Relaxed structures: In2GaPSb2

One point defect at a time was put into In2GaPSb2: Ga-on-P antisite; P-on-In antisite (next to 3 P and 1 Sb); Sb vacancy (next to 3 Ga and 1 In). The perfect cell has 24 atoms. Its lattice was held, and the atoms relaxed.

In2GaPSb2 (P3m1), relaxed in r2SCAN+D3(BJ):
{"group": "P3m1", "cell": {"a": 4.36, "c": 10.721}, "sites": [["Ga", "1a", 0, 0, 0.6675], ["In", "1b", "1/3", "2/3", 0.0119], ["In", "1c", "2/3", "1/3", 0.319], ["P", "1c", "2/3", "1/3", 0.0819], ["Sb", "1a", 0, 0, 0.422], ["Sb", "1b", "1/3", "2/3", 0.7477]]}

A neutral Ga-on-P antisite in In2GaPSb2 (P3m1), 24-atom cell, spin-polarized, relaxed in r2SCAN:
{"group": "P3m1", "cell": {"a": 8.766, "c": 10.773}, "sites": [["Ga", "1a", 0, 0, 0.076], ["Ga", "1c", "2/3", "1/3", 0.6603], ["Ga", "3d", 0.1662, 0.3325, 0.6712], ["In", "1a", 0, 0, 0.3162], ["In", "1b", "1/3", "2/3", 0.013], ["In", "3d", 0.003, 0.5015, 0.3164], ["In", "3d", 0.3344, 0.1672, 0.0148], ["P", "3d", 0.0003, 0.5002, 0.0809], ["Sb", "1b", "1/3", "2/3", 0.7495], ["Sb", "1c", "2/3", "1/3", 0.4162], ["Sb", "3d", 0.1663, 0.3326, 0.4253], ["Sb", "3d", 0.3374, 0.1687, 0.7477]]}

A neutral Ga-on-P antisite in In2GaPSb2 (P3m1), 24-atom cell, spin-polarized, relaxed in PBEsol:
{"group": "P3m1", "cell": {"a": 8.722, "c": 10.72}, "sites": [["Ga", "1a", 0, 0, 0.0717], ["Ga", "1c", "2/3", "1/3", 0.6596], ["Ga", "3d", 0.1661, 0.3321, 0.6722], ["In", "1a", 0, 0, 0.3123], ["In", "1b", "1/3", "2/3", 0.013], ["In", "3d", 0.0042, 0.5021, 0.3164], ["In", "3d", 0.3358, 0.1679, 0.0155], ["P", "3d", 0.0006, 0.5003, 0.0808], ["Sb", "1b", "1/3", "2/3", 0.7497], ["Sb", "1c", "2/3", "1/3", 0.4155], ["Sb", "3d", 0.1655, 0.331, 0.4259], ["Sb", "3d", 0.3382, 0.1691, 0.7486]]}

A neutral Ga-on-P antisite in In2GaPSb2 (P3m1), 24-atom cell, spin-polarized, relaxed in r2SCAN+D3(BJ):
{"group": "P3m1", "cell": {"a": 8.719, "c": 10.721}, "sites": [["Ga", "1a", 0, 0, 0.0746], ["Ga", "1c", "2/3", "1/3", 0.6602], ["Ga", "3d", 0.1662, 0.3323, 0.6717], ["In", "1a", 0, 0, 0.3148], ["In", "1b", "1/3", "2/3", 0.0129], ["In", "3d", 0.0034, 0.5017, 0.3163], ["In", "3d", 0.3344, 0.1672, 0.015], ["P", "3d", 0.0003, 0.5002, 0.0806], ["Sb", "1b", "1/3", "2/3", 0.7495], ["Sb", "1c", "2/3", "1/3", 0.4162], ["Sb", "3d", 0.166, 0.3321, 0.4257], ["Sb", "3d", 0.3376, 0.1688, 0.748]]}

A neutral P-on-In antisite (next to 3 P and 1 Sb) in In2GaPSb2 (P3m1), 24-atom cell, relaxed in r2SCAN:
{"group": "P3m1", "cell": {"a": 8.766, "c": 10.773}, "sites": [["Ga", "1b", "1/3", "2/3", 0.6581], ["Ga", "3d", 0.3328, 0.1664, 0.6733], ["In", "1c", "2/3", "1/3", 0.3262], ["In", "3d", 0.0002, 0.5001, 0.0113], ["In", "3d", 0.1638, 0.3276, 0.3134], ["P", "1a", 0, 0, 0.0192], ["P", "1c", "2/3", "1/3", 0.0861], ["P", "3d", 0.1615, 0.323, 0.0745], ["Sb", "1a", 0, 0, 0.7675], ["Sb", "1b", "1/3", "2/3", 0.4092], ["Sb", "3d", 0.0027, 0.5013, 0.7467], ["Sb", "3d", 0.3291, 0.1646, 0.4255]]}

A neutral P-on-In antisite (next to 3 P and 1 Sb) in In2GaPSb2 (P3m1), 24-atom cell, relaxed in PBEsol:
{"group": "P3m1", "cell": {"a": 8.722, "c": 10.72}, "sites": [["Ga", "1c", "2/3", "1/3", 0.655], ["Ga", "3d", 0.1669, 0.3337, 0.675], ["In", "1a", 0, 0, 0.326], ["In", "3d", 0.0083, 0.5041, 0.3124], ["In", "3d", 0.3338, 0.1669, 0.012], ["P", "1a", 0, 0, 0.0859], ["P", "1b", "1/3", "2/3", 0.0191], ["P", "3d", 0.0161, 0.508, 0.0733], ["Sb", "1b", "1/3", "2/3", 0.769], ["Sb", "1c", "2/3", "1/3", 0.4051], ["Sb", "3d", 0.1686, 0.3373, 0.4269], ["Sb", "3d", 0.3374, 0.1687, 0.747]]}

A neutral P-on-In antisite (next to 3 P and 1 Sb) in In2GaPSb2 (P3m1), 24-atom cell, relaxed in r2SCAN+D3(BJ):
{"group": "P3m1", "cell": {"a": 8.719, "c": 10.721}, "sites": [["Ga", "1b", "1/3", "2/3", 0.6578], ["Ga", "3d", 0.3326, 0.1663, 0.6735], ["In", "1c", "2/3", "1/3", 0.3262], ["In", "3d", 0.0005, 0.5003, 0.0116], ["In", "3d", 0.1638, 0.3275, 0.3129], ["P", "1a", 0, 0, 0.0193], ["P", "1c", "2/3", "1/3", 0.0859], ["P", "3d", 0.1615, 0.323, 0.0739], ["Sb", "1a", 0, 0, 0.7679], ["Sb", "1b", "1/3", "2/3", 0.4091], ["Sb", "3d", 0.0029, 0.5014, 0.7469], ["Sb", "3d", 0.3289, 0.1644, 0.4258]]}

A neutral Sb vacancy (next to 3 Ga and 1 In) in In2GaPSb2 (P3m1), 24-atom cell, relaxed in r2SCAN:
23
Lattice="8.7656 0 0 -4.3828 7.5913 0 0 0 10.7732" pbc="T T T"
In -2.178 3.808 0.106
In 2.105 3.723 0.186
In -0.109 7.559 0.186
P -0.069 2.388 0.799
P -2.353 6.344 0.799
P 2.119 6.289 0.827
P 4.375 2.53 0.92
In -0.088 2.462 3.371
In -2.298 6.29 3.371
In 2.248 6.363 3.392
In 4.465 2.582 3.512
Sb -0.013 5.057 4.424
Sb 2.193 1.27 4.477
Sb 6.603 1.218 4.754
Sb 4.352 5.116 4.754
Ga 2.616 1.515 7.039
Ga -0.077 5.021 7.116
Ga 6.827 1.129 7.535
Ga 4.388 5.354 7.535
Sb 6.528 3.773 8.045
Sb 2.158 3.867 8.091
Sb 0.042 7.533 8.091
In 4.186 7.482 10.317

A neutral Sb vacancy (next to 3 Ga and 1 In) in In2GaPSb2 (P3m1), 24-atom cell, relaxed in PBEsol:
23
Lattice="8.7223 0 0 -4.3611 7.5537 0 0 0 10.7197" pbc="T T T"
In 6.532 3.776 0.029
In 2.113 3.693 0.148
In -0.11 7.543 0.148
P -0.076 2.401 0.784
P 2.093 6.248 0.81
P -2.324 6.294 0.784
P 4.357 2.52 0.898
In -0.116 2.45 3.354
In -2.301 6.235 3.354
In 2.264 6.347 3.366
In 4.444 2.57 3.48
Sb 2.172 1.258 4.433
Sb 0.001 5.04 4.395
Sb 6.554 1.211 4.768
Sb 4.322 5.077 4.768
Ga 2.639 1.528 6.987
Ga -0.136 4.962 7.093
Ga 6.923 1.019 7.556
Ga 4.34 5.493 7.556
Sb 6.405 3.702 7.928
Sb 2.146 3.879 8.02
Sb 0.068 7.479 8.02
In 4.197 7.463 10.471

A neutral Sb vacancy (next to 3 Ga and 1 In) in In2GaPSb2 (P3m1), 24-atom cell, relaxed in r2SCAN+D3(BJ):
23
Lattice="8.7194 0 0 -4.3597 7.5512 0 0 0 10.7208" pbc="T T T"
In -2.167 3.787 0.097
In 2.094 3.698 0.186
In -0.114 7.522 0.186
P -0.073 2.361 0.78
P -2.355 6.314 0.78
P 2.111 6.257 0.81
P 4.354 2.518 0.927
In -0.095 2.443 3.345
In -2.295 6.254 3.345
In 2.247 6.336 3.367
In 4.448 2.572 3.514
Sb -0.011 5.032 4.388
Sb 2.176 1.26 4.455
Sb 6.575 1.205 4.756
Sb 4.328 5.097 4.756
Ga 2.604 1.508 7.005
Ga -0.082 4.991 7.075
Ga 6.824 1.103 7.529
Ga 4.364 5.364 7.529
Sb 6.483 3.747 7.996
Sb 2.147 3.853 8.051
Sb 0.047 7.49 8.051
In 4.157 7.438 10.23
